Relaxed structures: Sc2In2AlN5

In Sc2In2AlN5, every Al atom was replaced by B or Ga. Each began in the structure of Sc2In2AlN5, and the atoms and the lattice relaxed within its symmetry.

Sc2In2AlN5 (Cm), relaxed in PBE (SIESTA):
{"group": "Cm", "cell": {"a": 10.566, "b": 3.212, "c": 7.877, "beta": 119.16}, "sites": [["Al", "2a", 0.2022, 0, 0.8028], ["In", "2a", 0.3002, 0.5, 0.1953], ["In", "2a", 0.4001, 0, 0.6031], ["N", "2a", 0.0121, 0, 0.5111], ["N", "2a", 0.1071, 0.5, 0.8911], ["N", "2a", 0.1917, 0, 0.2993], ["N", "2a", 0.2885, 0.5, 0.712], ["N", "2a", 0.3979, 0, 0.0813], ["Sc", "2a", 0.1026, 0.5, 0.4093], ["Sc", "2a", 0.4975, 0.5, 0.9946]]}

Sc2In2GaN5 (Cm), relaxed in PBE (SIESTA):
{"group": "Cm", "cell": {"a": 10.625, "b": 3.239, "c": 7.924, "beta": 118.77}, "sites": [["Ga", "2a", 0.2981, 0.5, 0.1971], ["In", "2a", 0.0991, 0.5, 0.399], ["In", "2a", 0.2007, 0, 0.8044], ["N", "2a", 0.096, 0.5, 0.9089], ["N", "2a", 0.2075, 0, 0.2914], ["N", "2a", 0.309, 0.5, 0.7013], ["N", "2a", 0.3959, 0, 0.1054], ["N", "2a", 0.4931, 0.5, 0.4966], ["Sc", "2a", 0.003, 0, 0.0033], ["Sc", "2a", 0.3976, 0, 0.5927]]}
